Relaxed structures from a DFT study of P on As's site in As2Se3 (C2/m)

They can include metastable forms and reference structures, such as a clean host or a free molecule. Learned potentials proposed many of the starting structures, and made any amorphous part.

A periodic cell (As39PSe60, charge -2), relaxed in r2SCAN+rVV10:
100
Lattice="-13.6814 0 -0.0324 -6.0329 9.333 -9.487 -6.0329 -9.333 -9.487" pbc="T T T"
Se -13.851 0.001 -18.685
As -16.235 0 -17.678
Se -18.618 0.002 -16.314
Se -11.839 -1.788 -16.181
Se -11.859 1.788 -16.187
Se -22.131 -0.003 -15.96
Se -15.422 -1.865 -15.871
Se -15.43 1.862 -15.861
As -17.632 -1.87 -14.906
As -17.645 1.879 -14.908
As -10.77 -3.698 -14.798
As -10.795 3.705 -14.809
P -11.401 0.008 -14.747
As -13.625 -0.006 -13.844
As -14.097 -3.731 -13.662
As -14.113 3.723 -13.664
As -20.935 -1.877 -13.611
As -20.95 1.866 -13.611
Se -16.331 -3.7 -12.772
Se -16.34 3.707 -12.762
Se -9.485 -5.593 -12.682
Se -9.487 5.593 -12.675
Se -9.476 -1.844 -12.632
Se -9.486 1.846 -12.621
Se -16.487 0.002 -12.533
Se -13.088 -5.578 -12.28
Se -19.923 -3.726 -12.268
Se -13.05 -1.865 -12.298
Se -13.068 1.864 -12.297
Se -19.927 3.717 -12.273
Se -13.098 5.575 -12.276
Se -19.968 0 -12.194
As -15.635 -1.741 -10.984
As -15.641 1.74 -10.979
As -8.688 -7.485 -10.795
As -8.728 -3.714 -10.82
As -8.681 0 -10.811
As -8.732 3.704 -10.817
As -8.69 7.472 -10.8
As -15.551 -5.583 -10.742
As -15.553 5.571 -10.749
Se -17.885 -5.538 -9.856
Se -11.054 -3.741 -9.862
Se -11.056 3.734 -9.86
Se -11.036 -7.469 -9.843
Se -17.898 -1.874 -9.777
Se -11.071 -0.003 -9.828
Se -17.9 1.867 -9.767
Se -17.891 5.53 -9.847
Se -11.039 7.466 -9.847
Se -14.7 0.003 -9.257
Se -14.649 7.47 -9.256
Se -14.653 -7.462 -9.25
Se -7.833 -5.599 -9.16
Se -14.678 -3.801 -9.176
Se -7.847 -1.873 -9.163
Se -7.847 1.875 -9.159
Se -14.67 3.808 -9.186
Se -7.834 5.604 -9.16
As -17.014 -3.761 -8.293
As -17.01 3.773 -8.285
As -10.157 -5.594 -8.216
As -10.198 -1.845 -8.216
As -16.989 0.003 -8.185
As -10.199 1.853 -8.21
As -10.158 5.602 -8.219
As -16.908 -7.604 -8.039
As -16.902 7.604 -8.043
Se -12.641 -5.605 -6.76
Se -12.646 -1.856 -6.763
Se -12.644 1.863 -6.763
Se -12.638 5.614 -6.753
Se -5.782 -3.784 -6.703
Se -5.765 0.001 -6.731
Se -5.767 3.788 -6.7
Se -9.41 -0.001 -6.388
Se -9.402 3.73 -6.353
Se -16.223 -5.65 -6.26
Se -9.402 -3.732 -6.347
Se -16.211 -1.877 -6.301
Se -16.21 1.867 -6.3
Se -16.207 5.644 -6.266
As -11.627 -3.728 -5.405
As -4.761 -1.886 -5.372
As -11.618 0.004 -5.38
As -4.76 1.89 -5.369
As -11.624 3.737 -5.401
As -14.905 -3.742 -4.159
As -14.927 -0.005 -4.19
As -14.902 3.73 -4.159
As -8.066 -1.882 -4.131
As -8.068 1.878 -4.131
Se -10.302 -1.858 -3.245
Se -3.452 0 -3.156
Se -10.304 1.867 -3.245
Se -13.899 -1.869 -2.799
Se -7.056 -0.001 -2.782
Se -13.895 1.859 -2.802
As -9.529 -0.005 -1.354
Se -11.812 -0.005 -0.295

A periodic cell (As19PSe30, charge -2), relaxed in r2SCAN+rVV10 with forces of up to 0.11 eV/Å left:
50
Lattice="-0.8078 0 9.4708 6.8407 -9.333 0.0162 6.8407 9.333 0.0162" pbc="T T T"
Se 5.113 -1.803 0.225
Se 5.109 5.507 0.215
Se 5.092 -5.569 0.286
Se 11.925 -0.053 0.286
Se 5.06 1.859 0.449
As 9.39 -3.687 1.321
As 2.393 -1.92 1.303
As 9.663 0.142 1.445
As 9.679 3.573 1.471
As 2.754 1.877 1.556
Se 7.086 7.281 2.55
Se 7.194 -3.615 2.633
Se 7.081 0 2.735
Se 7.08 3.666 2.716
Se 7.257 -7.466 3.02
Se 10.507 1.847 3.028
Se 3.591 3.748 3.198
Se 3.444 -3.773 3.322
Se 10.355 -1.832 3.263
Se 3.451 0.01 3.294
As 7.991 5.565 4.031
As 8.103 -1.852 4.077
As 7.516 1.838 4.287
As 8.344 -5.647 4.425
P 1.501 0.367 4.46
As 5.158 1.852 5.185
As 4.733 -5.573 5.368
As 4.798 -1.842 5.357
As 11.653 -0.015 5.435
As 4.861 5.568 5.405
Se 2.168 1.883 6.075
Se 9.461 -3.766 6.259
Se 2.607 -1.829 6.313
Se 9.424 -0.008 6.354
Se 9.38 3.732 6.367
Se 5.847 -3.749 6.617
Se 5.853 0.02 6.692
Se 5.869 3.682 6.719
Se 5.841 7.469 6.712
Se 5.694 -7.44 6.805
As 10.187 1.916 8.115
As 3.36 -3.681 8.235
As 10.182 -1.843 8.237
As 3.357 -0.079 8.3
As 3.383 3.722 8.345
Se 7.881 -1.925 9.133
Se 7.889 5.643 9.116
Se 7.863 -5.61 9.304
Se 0.984 -0.02 9.273
Se 7.865 1.881 9.275

A periodic cell (As39PSe60, charge -2), relaxed in r2SCAN+rVV10:
100
Lattice="-13.6814 0 -0.0324 -6.0329 9.333 -9.487 -6.0329 -9.333 -9.487" pbc="T T T"
Se -13.839 -0.09 -18.664
As -16.102 0.111 -17.496
Se -11.886 -2.043 -16.362
Se -18.664 -0.006 -16.207
Se -15.251 1.843 -15.955
Se -11.736 1.843 -15.938
Se -15.388 -1.872 -15.769
Se -22.329 0.019 -15.776
As -10.973 -3.736 -14.918
As -17.618 -1.851 -14.837
As -18.088 1.863 -14.674
As -10.658 3.693 -14.589
P -10.606 0.329 -14.53
As -20.452 1.844 -13.778
As -20.964 -1.879 -13.642
As -14.093 -0.032 -13.553
As -14.084 -3.771 -13.548
As -14.126 3.724 -13.535
Se -9.873 1.842 -12.942
Se -9.492 -1.862 -12.661
Se -16.336 -0.016 -12.669
Se -9.491 5.58 -12.709
Se -9.496 -5.629 -12.591
Se -16.33 -3.745 -12.649
Se -16.355 3.728 -12.642
Se -19.932 -3.746 -12.303
Se -19.886 -0.039 -12.255
Se -13.13 -5.65 -12.203
Se -13.09 -1.882 -12.2
Se -19.908 3.729 -12.24
Se -13.069 5.567 -12.2
Se -13.22 1.849 -12.08
As -8.7 -7.474 -10.775
As -8.754 -3.766 -10.779
As -15.574 -1.898 -10.762
As -8.756 -0.059 -10.805
As -15.598 1.861 -10.84
As -8.764 7.486 -10.755
As -15.603 -5.603 -10.721
As -8.742 3.748 -10.731
As -15.562 5.625 -10.72
Se -17.939 -5.605 -9.778
Se -11.056 -3.705 -9.836
Se -17.915 -1.875 -9.837
Se -11.085 -0.02 -9.759
Se -17.991 1.858 -9.798
Se -17.905 5.589 -9.818
Se -11.081 7.398 -9.822
Se -10.991 -7.483 -9.749
Se -11.103 3.714 -9.729
Se -7.854 -1.773 -9.25
Se -7.789 -5.562 -9.173
Se -14.697 -3.76 -9.184
Se -14.725 0 -9.165
Se -7.852 5.481 -9.244
Se -14.688 7.463 -9.156
Se -14.731 -7.49 -9.098
Se -7.876 1.871 -9.135
Se -14.73 3.705 -9.14
As -10.272 -1.908 -8.232
As -17.076 0.012 -8.22
As -17.084 3.693 -8.201
As -10.309 5.622 -8.206
As -17.069 -7.477 -8.072
As -17.141 -3.743 -8.122
As -10.167 1.852 -8.104
As -17.253 7.461 -8.062
As -10.048 -5.736 -8.021
Se -5.8 -3.65 -6.805
Se -12.586 -1.916 -6.77
Se -5.862 0.013 -6.761
Se -12.635 -5.617 -6.729
Se -12.628 1.84 -6.65
Se -5.866 3.652 -6.747
Se -12.585 5.616 -6.747
Se -16.207 -5.582 -6.349
Se -9.35 -3.764 -6.281
Se -16.293 -1.86 -6.33
Se -9.387 -0.027 -6.283
Se -16.305 1.839 -6.328
Se -9.394 3.716 -6.277
Se -16.329 5.566 -6.283
As -11.587 -3.769 -5.369
As -4.883 -1.872 -5.417
As -4.885 1.838 -5.395
As -11.588 -0.015 -5.318
As -11.576 3.688 -5.287
As -14.909 -3.754 -4.148
As -14.916 -0.024 -4.109
As -8.142 1.842 -4.118
As -14.936 3.72 -4.138
As -8.053 -1.877 -4.04
Se -10.379 1.847 -3.226
Se -10.295 -1.896 -3.141
Se -3.457 0.005 -3.105
Se -13.9 -1.891 -2.777
Se -13.879 1.851 -2.79
Se -7.1 0.016 -2.699
As -9.553 -0.078 -1.19
Se -11.92 -0.035 -0.25

A periodic cell (As19PSe30, charge -2), relaxed in r2SCAN+rVV10:
50
Lattice="-0.8078 0 9.4708 6.8407 -9.333 0.0162 6.8407 9.333 0.0162" pbc="T T T"
Se 5.115 1.93 0.133
Se 4.98 5.543 0.176
Se 11.935 0.014 0.287
Se 4.971 -5.574 0.391
Se 4.891 -1.811 0.395
As 2.769 2.006 1.123
As 9.505 -3.757 1.248
As 9.616 0.01 1.347
As 9.443 3.828 1.272
As 2.092 -1.629 1.694
Se 6.644 7.134 2.499
Se 7.222 -0.007 2.684
Se 7.007 3.527 2.695
Se 7.405 -7.694 2.802
Se 7.125 -3.793 2.751
Se 3.573 3.781 3.067
Se 10.31 -1.876 3.178
Se 10.366 1.883 3.165
Se 3.113 -3.616 3.258
Se 4.107 0.242 3.254
P 1.91 -0.098 3.671
As 7.661 5.512 3.975
As 8.08 -1.949 4.054
As 8.177 1.815 4.117
As 8.283 -5.739 4.153
As 4.836 1.602 5.217
As 11.708 0.069 5.349
As 4.899 -5.562 5.431
As 4.95 5.652 5.445
As 4.839 -1.986 5.475
Se 2.62 1.804 6.043
Se 9.475 -3.69 6.177
Se 9.48 0.039 6.258
Se 9.493 3.762 6.266
Se 2.582 -1.912 6.363
Se 5.861 -7.416 6.732
Se 5.822 -0.147 6.721
Se 5.838 7.596 6.718
Se 5.869 -3.782 6.859
Se 5.837 3.963 6.916
As 3.509 3.721 7.941
As 10.21 -1.822 8.184
As 10.17 1.948 8.173
As 3.271 -3.621 8.305
As 3.292 -0.145 8.27
Se 7.874 -1.812 9.136
Se 0.93 0.079 9.135
Se 7.797 5.571 9.149
Se 7.816 -5.624 9.18
Se 7.877 1.867 9.153

A periodic cell (As19PSe30, charge -4), relaxed in r2SCAN+rVV10 with forces of up to 0.11 eV/Å left:
50
Lattice="-0.8078 0 9.4708 6.8407 -9.333 0.0162 6.8407 9.333 0.0162" pbc="T T T"
Se 4.945 -5.529 0.123
Se 5.112 -1.864 0.157
Se 11.896 -0.059 0.283
Se 4.974 1.808 0.28
Se 4.958 5.533 0.388
As 2.72 -1.917 1.047
As 9.604 -0.031 1.283
As 9.474 3.802 1.297
As 9.47 -4.053 1.424
As 2.061 1.75 1.91
Se 6.593 -7.055 2.597
Se 6.983 -3.57 2.817
Se 7.226 0.023 2.793
Se 7.167 3.793 2.894
Se 7.429 7.823 2.871
Se 3.611 -3.76 3.14
Se 3.298 3.511 3.076
Se 10.365 -1.934 3.219
Se 4.074 -0.153 3.295
Se 10.394 1.901 3.257
P 1.9 0.163 3.846
As 8.179 -1.813 4.182
As 8.195 1.947 4.192
As 8.342 5.781 4.208
As 7.296 -5.508 4.264
As 4.848 -1.59 5.144
As 4.959 -5.593 5.232
As 11.597 -0.047 5.252
As 4.672 5.57 5.411
As 4.783 2.009 5.498
Se 2.652 -1.813 6.029
Se 9.403 -0.021 6.234
Se 9.299 -3.75 6.32
Se 2.511 1.907 6.352
Se 9.076 3.739 6.459
Se 5.747 -7.538 6.597
Se 5.767 7.403 6.634
Se 5.845 0.141 6.665
Se 5.74 -3.978 6.856
Se 5.691 3.839 6.887
As 3.423 -3.821 7.849
As 10.068 1.963 8.016
As 3.376 0.073 8.25
As 10.147 -1.963 8.301
As 3.224 3.576 8.266
Se 0.997 -0.217 8.983
Se 7.74 -5.618 9.217
Se 7.854 -1.792 9.204
Se 7.832 1.834 9.225
Se 7.708 5.614 9.309

A periodic cell (As39PSe60, charge -4), relaxed in r2SCAN+rVV10:
100
Lattice="-13.6814 0 -0.0324 -6.0329 9.333 -9.487 -6.0329 -9.333 -9.487" pbc="T T T"
Se -13.828 0.038 -18.677
As -16.159 0.036 -17.69
As -23.643 1.712 -17.1
Se -12.287 2.265 -16.396
Se -18.565 -0.007 -16.28
Se -11.49 -1.589 -16.14
Se -15.345 -1.852 -15.89
Se -15.446 1.916 -15.856
Se -21.717 -0.149 -15.657
P -10.223 0.164 -15.148
As -17.68 1.887 -14.946
As -10.595 -3.581 -14.781
As -17.505 -1.884 -14.804
As -11.6 3.871 -14.783
As -20.926 -1.682 -13.825
As -13.92 3.773 -13.841
As -14.041 -3.719 -13.667
As -14.06 0.015 -13.7
As -20.858 1.956 -13.58
Se -16.301 -3.723 -12.844
Se -9.431 -1.775 -12.819
Se -16.276 -0.005 -12.757
Se -9.415 -5.612 -12.733
Se -9.436 1.951 -12.638
Se -9.558 5.599 -12.579
Se -16.613 3.699 -12.475
Se -13.103 1.931 -12.351
Se -13.055 -5.583 -12.319
Se -13.021 -1.843 -12.337
Se -19.883 0.084 -12.297
Se -13.213 5.611 -12.3
Se -19.975 3.827 -12.172
Se -19.903 -3.933 -12.092
As -8.566 -3.738 -10.964
As -15.63 1.995 -10.984
As -15.614 5.484 -11.011
As -8.674 -7.49 -10.863
As -8.694 3.742 -10.861
As -8.671 0.076 -10.847
As -8.691 7.444 -10.796
As -15.562 -5.757 -10.708
As -15.533 -1.913 -10.73
Se -11.014 -7.489 -9.933
Se -11.092 -3.694 -9.903
Se -17.843 -1.82 -9.866
Se -11.022 0.012 -9.924
Se -11.012 7.49 -9.85
Se -17.875 -5.63 -9.842
Se -11.06 3.737 -9.822
Se -17.881 1.847 -9.731
Se -17.927 5.604 -9.686
Se -14.617 -7.529 -9.295
Se -7.886 -5.496 -9.269
Se -7.82 -1.855 -9.263
Se -14.662 3.775 -9.324
Se -14.575 7.504 -9.344
Se -14.686 -3.842 -9.166
Se -14.646 -0.108 -9.188
Se -7.821 1.854 -9.185
Se -7.817 5.632 -9.137
As -16.931 7.443 -8.365
As -10.238 -5.529 -8.335
As -10.175 -1.897 -8.349
As -16.961 -0.047 -8.262
As -10.182 1.893 -8.22
As -16.988 3.743 -8.164
As -10.154 5.6 -8.209
As -17.007 -4.07 -8.118
Se -12.67 -5.608 -6.823
Se -5.935 -3.535 -6.786
Se -12.642 -1.879 -6.778
Se -5.76 0.042 -6.75
Se -12.596 1.877 -6.777
Se -5.667 3.791 -6.709
Se -12.574 5.628 -6.703
Se -16.367 -5.812 -6.434
Se -9.411 -3.752 -6.439
Se -9.373 -0.005 -6.357
Se -9.357 3.728 -6.424
Se -16.155 1.842 -6.326
Se -16.077 5.585 -6.32
Se -16.249 -1.941 -6.222
As -11.618 -3.723 -5.453
As -4.836 -1.819 -5.385
As -11.579 -0.018 -5.395
As -4.703 1.903 -5.385
As -11.56 3.736 -5.373
As -8.153 -1.829 -4.268
As -15.038 -3.748 -4.21
As -14.929 -0.049 -4.24
As -8.079 1.888 -4.177
As -14.75 3.72 -4.111
Se -10.364 -1.905 -3.37
Se -10.314 1.882 -3.276
Se -3.441 -0.005 -3.165
Se -13.914 -1.946 -2.922
Se -7.087 -0.013 -2.877
Se -13.849 1.737 -2.823
As -9.487 0.031 -1.255
Se -11.873 -0.19 -0.413

A periodic cell (As19PSe30, charge -4), relaxed in r2SCAN+rVV10 with forces of up to 0.13 eV/Å left:
50
Lattice="-0.8078 0 9.4708 6.8407 -9.333 0.0162 6.8407 9.333 0.0162" pbc="T T T"
Se 12.153 -0.044 0.234
Se 5.085 5.464 0.168
Se 5.096 1.883 0.27
Se 5.086 -5.558 0.38
Se 5.127 -1.918 0.353
As 9.637 -3.799 1.161
As 9.776 -0.038 1.343
As 9.385 3.808 1.31
As 2.72 1.841 1.436
As 2.608 -1.511 2.076
Se 7.358 -0.072 2.489
Se 6.391 6.904 2.525
Se 7.167 -7.331 2.609
Se 7.107 -3.716 2.646
Se 7.113 3.452 2.637
Se 4.005 0.131 3.072
Se 10.421 1.841 3.238
Se 3.501 3.76 3.184
Se 3.231 -3.692 3.35
Se 10.282 -1.935 3.37
P 0.914 -0.985 3.655
As 8.037 -5.645 4.005
As 7.971 -1.906 4.025
As 8.114 1.803 3.989
As 7.836 6.121 4.325
As 11.673 0.01 5.281
As 4.721 5.543 5.336
As 4.853 -5.576 5.375
As 4.779 1.807 5.366
As 4.756 -1.883 5.495
Se 2.547 1.811 6.208
Se 9.384 -3.719 6.317
Se 9.495 3.672 6.306
Se 9.543 -0.002 6.363
Se 2.562 -1.86 6.476
Se 5.921 -7.443 6.607
Se 5.841 7.416 6.626
Se 5.833 -0.006 6.709
Se 5.777 3.663 6.726
Se 5.83 -3.749 6.753
As 3.325 3.58 8.016
As 10.364 -1.833 8.142
As 10.349 1.933 8.206
As 3.338 -3.692 8.335
As 3.376 -0.12 8.422
Se 8.019 -1.822 9.147
Se 7.9 -5.624 9.162
Se 8.04 1.759 9.189
Se 7.843 5.505 9.184
Se 1.055 0.036 9.314

A periodic cell (As19PSe30), relaxed in HSE06:
50
Lattice="-0.8078 0 9.4708 6.8407 -9.333 0.0162 6.8407 9.333 0.0162" pbc="T T T"
Se 4.995 -5.606 0.303
Se 5.012 -1.865 0.288
Se 11.814 0.003 0.302
Se 5.013 1.876 0.285
Se 4.996 5.613 0.301
As 9.553 -3.732 1.332
As 2.723 -1.862 1.294
As 9.522 0.005 1.335
As 2.721 1.87 1.292
As 9.553 3.741 1.329
Se 7.13 -7.553 2.744
Se 7.089 0.003 2.747
Se 7.127 7.56 2.741
Se 7.103 -3.764 2.767
Se 7.097 3.771 2.762
Se 3.457 -3.722 3.195
Se 10.279 -1.864 3.208
Se 3.374 0 3.235
Se 10.276 1.872 3.206
Se 3.463 3.727 3.197
P 1.224 0.002 3.947
As 8.097 -5.629 4.099
As 8.065 -1.873 4.086
As 8.06 1.88 4.083
As 8.089 5.635 4.092
As 4.804 -5.6 5.419
As 4.812 -1.861 5.428
As 11.654 0.003 5.441
As 4.811 1.867 5.428
As 4.799 5.607 5.416
Se 9.413 -3.74 6.291
Se 2.597 -1.861 6.311
Se 9.427 0.005 6.3
Se 2.596 1.865 6.309
Se 9.417 3.749 6.295
Se 5.768 -7.46 6.77
Se 5.78 -3.741 6.759
Se 5.789 0.002 6.771
Se 5.776 3.748 6.758
Se 5.765 7.465 6.768
As 3.326 -3.715 8.151
As 10.16 -1.864 8.198
As 3.352 0.001 8.17
As 10.161 1.87 8.195
As 3.326 3.719 8.151
Se 7.882 -5.611 9.207
Se 7.867 -1.874 9.216
Se 1.056 0.003 9.183
Se 7.868 1.876 9.214
Se 7.883 5.615 9.201

A periodic cell (As19PSe30, charge -2), relaxed in HSE06:
50
Lattice="-0.8078 0 9.4708 6.8407 -9.333 0.0162 6.8407 9.333 0.0162" pbc="T T T"
Se 5.078 -5.582 0.32
Se 11.898 0.039 0.315
Se 5.067 1.867 0.326
Se 5.055 5.593 0.316
Se 4.953 -1.843 0.461
As 9.639 -3.734 1.303
As 2.671 -1.877 1.328
As 9.631 0.015 1.294
As 2.424 1.86 1.406
As 9.296 3.755 1.441
Se 6.805 7.498 2.341
Se 7.024 -7.225 2.503
Se 7.057 3.525 2.549
Se 7.081 -3.619 2.694
Se 7.093 -0.091 2.696
Se 3.18 -3.604 3.235
Se 10.32 -1.861 3.24
Se 3.071 -0.093 3.263
Se 10.204 1.895 3.283
Se 3.351 3.73 3.254
As 7.906 -5.554 3.964
P 0.995 -0.649 3.994
As 7.923 1.833 3.986
As 8.068 -1.86 4.083
As 7.898 6.351 4.193
As 11.637 0.031 5.372
As 4.778 5.582 5.359
As 4.849 -5.564 5.465
As 4.831 -1.857 5.54
As 4.849 1.844 5.473
Se 9.45 -3.723 6.328
Se 9.464 0.003 6.314
Se 2.637 1.86 6.357
Se 9.476 3.788 6.371
Se 2.663 -1.86 6.456
Se 5.842 -7.438 6.686
Se 5.851 3.721 6.679
Se 5.784 7.467 6.664
Se 5.838 -3.737 6.812
Se 5.837 0.02 6.82
As 10.19 -1.858 8.081
As 3.407 3.613 8.237
As 3.344 -3.805 8.267
As 3.345 0.092 8.303
As 10.259 1.995 8.274
Se 0.998 0.086 9.148
Se 7.951 -5.575 9.176
Se 7.958 -1.851 9.179
Se 7.948 1.868 9.198
Se 7.847 5.539 9.168

A periodic cell (As19PSe30, charge -3, net moment 1 μB), relaxed in HSE06:
50
Lattice="-0.8078 0 9.4708 6.8407 -9.333 0.0162 6.8407 9.333 0.0162" pbc="T T T"
Se 11.898 0.012 0.246
Se 4.954 -1.877 0.307
Se 4.974 1.874 0.314
Se 5.01 -5.491 0.371
Se 5.036 5.499 0.364
As 9.599 -3.754 1.239
As 9.567 3.752 1.248
As 9.657 -0.008 1.368
As 2.725 -1.7 1.532
As 2.772 1.727 1.507
Se 7.217 -0.033 2.74
Se 7.02 -7.504 2.831
Se 7.102 -3.71 2.819
Se 7.085 3.657 2.818
Se 7.025 7.637 2.815
Se 3.574 0.008 3.045
Se 10.406 -1.871 3.196
Se 10.388 1.862 3.202
Se 3.374 -3.674 3.316
Se 3.428 3.669 3.31
As 8.033 -5.578 4.128
As 8.187 -1.886 4.067
As 8.167 1.832 4.064
As 7.975 5.551 4.092
P 0.575 0.046 4.223
As 12.065 0.02 5.16
As 4.786 -5.558 5.395
As 4.844 5.572 5.406
As 4.682 -1.877 5.471
As 4.697 1.866 5.474
Se 9.461 -3.69 6.242
Se 9.407 3.693 6.243
Se 2.473 -1.851 6.375
Se 2.49 1.863 6.377
Se 9.23 -0.001 6.541
Se 5.798 -7.475 6.656
Se 5.756 -3.688 6.722
Se 5.788 3.677 6.721
Se 5.82 7.508 6.658
Se 5.676 -0.01 6.775
As 10.142 -1.724 8.03
As 10.113 1.742 8.027
As 3.239 -0.02 8.163
As 3.292 -3.713 8.286
As 3.323 3.713 8.268
Se 7.88 -5.495 9.157
Se 7.936 -1.882 9.245
Se 7.915 1.871 9.249
Se 7.848 5.496 9.179
Se 0.995 0.005 9.271

A periodic cell (As19PSe30, charge -4), relaxed in HSE06:
50
Lattice="-0.8078 0 9.4708 6.8407 -9.333 0.0162 6.8407 9.333 0.0162" pbc="T T T"
Se 5.097 1.858 0.235
Se 5.097 -5.611 0.288
Se 11.894 -0.061 0.295
Se 5.062 5.601 0.28
Se 4.964 -1.72 0.512
As 2.63 -1.824 1.22
As 9.624 -0.002 1.189
As 9.72 -3.896 1.437
As 9.399 3.757 1.506
As 2.489 2.003 1.642
Se 6.808 7.475 2.33
Se 7.013 -7.144 2.627
Se 7.141 3.496 2.586
Se 7.037 -3.584 2.832
Se 7.146 -0.066 2.806
Se 3.611 3.705 3.017
Se 10.334 1.911 3.225
Se 3.231 -3.604 3.262
Se 10.347 -1.892 3.332
Se 3.039 -0.028 3.395
P 0.963 -0.662 4.013
As 8.077 1.845 4.031
As 7.58 -5.5 4.231
As 8.106 -1.847 4.195
As 7.933 6.338 4.175
As 5.241 -5.535 5.16
As 11.597 0.026 5.316
As 4.64 5.614 5.34
As 4.781 -1.887 5.448
As 4.724 1.826 5.425
Se 9.342 -3.723 6.336
Se 9.444 0.072 6.264
Se 2.651 -1.913 6.446
Se 2.535 1.858 6.379
Se 9.317 3.801 6.548
Se 5.845 -7.398 6.593
Se 5.744 3.672 6.629
Se 5.749 7.445 6.605
Se 5.886 -3.743 6.702
Se 5.795 0.011 6.701
As 10.179 2.102 8.097
As 3.321 -3.909 8.156
As 10.191 -1.872 8.219
As 3.348 3.538 8.165
As 3.348 0.02 8.365
Se 7.927 -1.78 9.144
Se 1.005 -0.042 9.09
Se 7.955 1.871 9.238
Se 7.879 5.597 9.226
Se 7.934 -5.59 9.257

A periodic cell (As19PSe30), relaxed in DD-RSH-CAM:
50
Lattice="-0.8078 0 9.4708 6.8407 -9.333 0.0162 6.8407 9.333 0.0162" pbc="T T T"
Se 5.001 -5.604 0.301
Se 5.018 -1.865 0.286
Se 11.82 0.003 0.3
Se 5.018 1.876 0.282
Se 5.003 5.612 0.299
As 9.548 -3.732 1.335
As 2.718 -1.862 1.297
As 9.517 0.005 1.337
As 2.716 1.87 1.295
As 9.548 3.741 1.332
Se 7.136 -7.552 2.747
Se 7.094 0.003 2.747
Se 7.132 7.559 2.744
Se 7.109 -3.764 2.766
Se 7.103 3.771 2.761
Se 3.466 -3.722 3.2
Se 10.286 -1.864 3.214
Se 3.382 0 3.238
Se 10.283 1.872 3.212
Se 3.471 3.726 3.202
P 1.228 0.002 3.955
As 8.101 -5.627 4.112
As 8.067 -1.873 4.097
As 8.063 1.88 4.094
As 8.093 5.634 4.105
As 4.801 -5.6 5.407
As 4.809 -1.861 5.416
As 11.651 0.003 5.429
As 4.808 1.867 5.417
As 4.796 5.607 5.404
Se 9.405 -3.738 6.286
Se 2.589 -1.859 6.305
Se 9.419 0.005 6.295
Se 2.588 1.863 6.302
Se 9.409 3.747 6.289
Se 5.763 -7.459 6.769
Se 5.776 -3.741 6.759
Se 5.784 0.002 6.771
Se 5.772 3.748 6.758
Se 5.76 7.465 6.767
As 3.33 -3.716 8.149
As 3.331 3.72 8.149
As 10.165 -1.864 8.196
As 3.356 0.001 8.168
As 10.165 1.87 8.193
Se 7.875 -5.61 9.209
Se 7.861 -1.874 9.218
Se 1.05 0.002 9.185
Se 7.861 1.877 9.216
Se 7.876 5.615 9.204

A periodic cell (As19PSe30, charge -2), relaxed in DD-RSH-CAM:
50
Lattice="-0.8078 0 9.4708 6.8407 -9.333 0.0162 6.8407 9.333 0.0162" pbc="T T T"
Se 11.907 0.031 0.309
Se 5.06 5.594 0.308
Se 5.049 -5.589 0.353
Se 5.027 1.872 0.362
Se 4.962 -1.846 0.464
As 9.619 -3.73 1.308
As 2.654 -1.872 1.301
As 9.621 0.014 1.309
As 2.462 1.867 1.4
As 9.334 3.756 1.438
Se 6.812 7.492 2.323
Se 7.003 -7.227 2.513
Se 7.043 3.522 2.563
Se 7.094 -3.626 2.686
Se 7.112 -0.086 2.691
Se 3.198 -3.598 3.235
Se 3.36 3.711 3.245
Se 10.326 -1.865 3.257
Se 3.087 -0.09 3.253
Se 10.223 1.905 3.278
As 7.903 -5.577 3.97
P 0.995 -0.635 3.976
As 7.929 1.851 3.997
As 8.064 -1.862 4.087
As 7.906 6.352 4.184
As 11.628 0.033 5.362
As 4.776 5.581 5.355
As 4.845 -5.567 5.45
As 4.846 -1.854 5.53
As 4.853 1.849 5.464
Se 9.44 -3.737 6.337
Se 9.45 0.014 6.325
Se 2.632 1.846 6.357
Se 9.468 3.791 6.373
Se 2.664 -1.862 6.452
Se 5.831 -7.439 6.695
Se 5.84 3.724 6.701
Se 5.772 7.468 6.664
Se 5.844 -3.742 6.815
Se 5.845 0.027 6.83
As 10.213 -1.855 8.11
As 10.241 1.977 8.249
As 3.389 3.636 8.217
As 3.364 -3.786 8.266
As 3.357 0.079 8.293
Se 1.007 0.066 9.129
Se 7.929 -5.557 9.181
Se 7.946 -1.85 9.187
Se 7.934 1.851 9.21
Se 7.857 5.552 9.154

A periodic cell (As19PSe30, charge -3, net moment 1 μB), relaxed in DD-RSH-CAM:
50
Lattice="-0.8078 0 9.4708 6.8407 -9.333 0.0162 6.8407 9.333 0.0162" pbc="T T T"
Se 11.901 0.012 0.239
Se 4.962 -1.874 0.302
Se 4.98 1.87 0.308
Se 5.014 -5.499 0.362
Se 5.041 5.508 0.355
As 9.598 -3.752 1.247
As 9.566 3.75 1.255
As 9.648 -0.007 1.367
As 2.721 -1.708 1.526
As 2.764 1.735 1.504
Se 7.222 -0.028 2.745
Se 7.026 -7.509 2.828
Se 7.114 -3.708 2.82
Se 7.095 3.664 2.817
Se 7.027 7.622 2.813
Se 3.57 0.007 3.054
Se 10.417 -1.873 3.201
Se 10.399 1.866 3.207
Se 3.385 -3.678 3.314
Se 3.438 3.676 3.31
As 8.038 -5.578 4.139
As 8.194 -1.883 4.083
As 8.173 1.836 4.08
As 7.983 5.554 4.108
P 0.585 0.038 4.214
As 12.046 0.019 5.163
As 4.784 -5.556 5.384
As 4.843 5.569 5.397
As 4.677 -1.877 5.457
As 4.692 1.866 5.458
Se 9.452 -3.694 6.24
Se 9.398 3.698 6.241
Se 2.463 -1.853 6.369
Se 2.48 1.864 6.371
Se 9.228 -0.001 6.534
Se 5.791 -7.474 6.658
Se 5.746 -3.687 6.725
Se 5.777 3.674 6.724
Se 5.812 7.508 6.662
Se 5.67 -0.011 6.771
As 10.149 -1.732 8.034
As 10.121 1.75 8.031
As 3.249 -0.018 8.162
As 3.292 -3.71 8.276
As 3.323 3.711 8.26
Se 7.875 -5.505 9.168
Se 7.93 -1.88 9.249
Se 7.843 5.506 9.189
Se 0.993 0.006 9.278
Se 7.909 1.869 9.252
